Relaxed structures: BAs

Biaxial strain was applied to BAs in the (0001) plane. Positive strain is tensile. The atoms and the rest of the lattice relaxed, so that the only stress is the imposed one.

BAs (P63mc), relaxed in PBE (VASP):
{"group": "P6_3mc", "cell": {"a": 3.389, "c": 5.608}, "sites": [["As", "2b", "1/3", "2/3", 0.0004], ["B", "2b", "1/3", "2/3", 0.3746]]}

BAs (P63mc), relaxed in WC (GPAW):
{"group": "P6_3mc", "cell": {"a": 3.36, "c": 5.564}, "sites": [["As", "2b", "1/3", "2/3", 0.0004], ["B", "2b", "1/3", "2/3", 0.3746]]}

BAs (P63mc), -2% biaxial strain in the (0001) plane, relaxed in PBE (VASP):
{"group": "P6_3mc", "cell": {"a": 3.321, "c": 5.625}, "sites": [["As", "2b", "1/3", "2/3", 0.0015], ["B", "2b", "1/3", "2/3", 0.3735]]}

BAs (P63mc), -2% biaxial strain in the (0001) plane, relaxed in WC (GPAW):
{"group": "P6_3mc", "cell": {"a": 3.293, "c": 5.582}, "sites": [["As", "2b", "1/3", "2/3", 0.0017], ["B", "2b", "1/3", "2/3", 0.3733]]}

BAs (P63mc), -1% biaxial strain in the (0001) plane, relaxed in PBE (VASP):
{"group": "P6_3mc", "cell": {"a": 3.355, "c": 5.616}, "sites": [["As", "2b", "1/3", "2/3", 0.0009], ["B", "2b", "1/3", "2/3", 0.3741]]}

BAs (P63mc), -1% biaxial strain in the (0001) plane, relaxed in WC (GPAW):
{"group": "P6_3mc", "cell": {"a": 3.327, "c": 5.573}, "sites": [["As", "2b", "1/3", "2/3", 0.001], ["B", "2b", "1/3", "2/3", 0.374]]}

BAs (P63mc), +1% biaxial strain in the (0001) plane, relaxed in PBE (VASP):
{"group": "P6_3mc", "cell": {"a": 3.423, "c": 5.601}, "sites": [["As", "2b", "1/3", "2/3", 0.9999], ["B", "2b", "1/3", "2/3", 0.3751]]}

BAs (P63mc), +1% biaxial strain in the (0001) plane, relaxed in WC (GPAW):
{"group": "P6_3mc", "cell": {"a": 3.394, "c": 5.556}, "sites": [["As", "2b", "1/3", "2/3", 0.9999], ["B", "2b", "1/3", "2/3", 0.3751]]}

BAs (P63mc), +2% biaxial strain in the (0001) plane, relaxed in PBE (VASP):
{"group": "P6_3mc", "cell": {"a": 3.457, "c": 5.595}, "sites": [["As", "2b", "1/3", "2/3", 0.9995], ["B", "2b", "1/3", "2/3", 0.3755]]}

BAs (P63mc), +2% biaxial strain in the (0001) plane, relaxed in WC (GPAW):
{"group": "P6_3mc", "cell": {"a": 3.428, "c": 5.548}, "sites": [["As", "2b", "1/3", "2/3", 0.9994], ["B", "2b", "1/3", "2/3", 0.3756]]}

BAs (P63mc), +2% biaxial strain in the (0001) plane, other dimensions held, relaxed in PBE (VASP):
{"group": "P6_3mc", "cell": {"a": 3.457, "c": 5.608}, "sites": [["As", "2b", "1/3", "2/3", 0.9996], ["B", "2b", "1/3", "2/3", 0.3754]]}

BAs (P63mc), +2% biaxial strain in the (0001) plane, other dimensions held, relaxed in WC (GPAW):
{"group": "P6_3mc", "cell": {"a": 3.428, "c": 5.564}, "sites": [["As", "2b", "1/3", "2/3", 0.9996], ["B", "2b", "1/3", "2/3", 0.3754]]}
